Relaxed structures: CaSnN2

In CaSnN2, every Ca atom was replaced by Sr or Ba. Each began in the structure of CaSnN2, and the atoms and the lattice relaxed within its symmetry.

CaSnN2 (I-42d), relaxed in PBEsol+D3(BJ) (VASP) (doubtful: it relaxed to a cell whose proportions differ from the given one's by over 8%):
{"group": "I-42d", "cell": {"a": 5.667, "c": 7.466}, "sites": [["Ca", "4a", 0, 0, 0], ["N", "8d", 0.2094, 0.75, 0.625], ["Sn", "4b", 0, 0, 0.5]]}

CaSnN2 (I-42d), relaxed in SOGGA (VASP):
{"group": "I-42d", "cell": {"a": 5.668, "c": 7.645}, "sites": [["Ca", "4a", 0, 0, 0], ["N", "8d", 0.206, 0.75, 0.625], ["Sn", "4b", 0, 0, 0.5]]}

SrSnN2 (I-42d), relaxed in PBEsol+D3(BJ) (VASP):
{"group": "I-42d", "cell": {"a": 5.915, "c": 7.442}, "sites": [["N", "8d", 0.1892, 0.75, 0.625], ["Sn", "4b", 0, 0, 0.5], ["Sr", "4a", 0, 0, 0]]}

SrSnN2 (I-42d), relaxed in SOGGA (VASP):
{"group": "I-42d", "cell": {"a": 5.921, "c": 7.562}, "sites": [["N", "8d", 0.1865, 0.75, 0.625], ["Sn", "4b", 0, 0, 0.5], ["Sr", "4a", 0, 0, 0]]}

BaSnN2 (I-42d), relaxed in PBEsol (Quantum ESPRESSO):
{"group": "I-42d", "cell": {"a": 6.13, "c": 7.76}, "sites": [["Ba", "4a", 0, 0, 0], ["N", "8d", 0.1672, 0.75, 0.625], ["Sn", "4b", 0, 0, 0.5]]}

BaSnN2 (I-42d), relaxed in PBEsol+D3(BJ) (VASP):
{"group": "I-42d", "cell": {"a": 6.104, "c": 7.567}, "sites": [["Ba", "4a", 0, 0, 0], ["N", "8d", 0.172, 0.75, 0.625], ["Sn", "4b", 0, 0, 0.5]]}

BaSnN2 (I-42d), relaxed in SOGGA (VASP):
{"group": "I-42d", "cell": {"a": 6.109, "c": 7.668}, "sites": [["Ba", "4a", 0, 0, 0], ["N", "8d", 0.1694, 0.75, 0.625], ["Sn", "4b", 0, 0, 0.5]]}

SrSnN2 (I-42d), held on the lattice of CaSnN2, relaxed in HSE06 (VASP):
{"group": "I-42d", "cell": {"a": 5.606, "c": 8.069}, "sites": [["N", "8d", 0.1877, 0.75, 0.625], ["Sn", "4b", 0, 0, 0.5], ["Sr", "4a", 0, 0, 0]]}

SrSnN2 (I-42d), held on the lattice of CaSnN2, relaxed in PBEsol (Quantum ESPRESSO):
{"group": "I-42d", "cell": {"a": 5.644, "c": 7.807}, "sites": [["N", "8d", 0.1929, 0.75, 0.625], ["Sn", "4b", 0, 0, 0.5], ["Sr", "4a", 0, 0, 0]]}

SrSnN2 (I-42d), held on the lattice of CaSnN2, relaxed in r2SCAN (VASP):
{"group": "I-42d", "cell": {"a": 5.666, "c": 7.893}, "sites": [["N", "8d", 0.1891, 0.75, 0.625], ["Sn", "4b", 0, 0, 0.5], ["Sr", "4a", 0, 0, 0]]}

SrSnN2 (I-42d), held on the lattice of CaSnN2, relaxed in PBEsol+D3(BJ) (VASP) (doubtful: it relaxed to a cell whose proportions differ from the given one's by over 8%):
{"group": "I-42d", "cell": {"a": 5.667, "c": 7.466}, "sites": [["N", "8d", 0.1956, 0.75, 0.625], ["Sn", "4b", 0, 0, 0.5], ["Sr", "4a", 0, 0, 0]]}

SrSnN2 (I-42d), held on the lattice of CaSnN2, relaxed in SOGGA (VASP):
{"group": "I-42d", "cell": {"a": 5.668, "c": 7.645}, "sites": [["N", "8d", 0.1925, 0.75, 0.625], ["Sn", "4b", 0, 0, 0.5], ["Sr", "4a", 0, 0, 0]]}
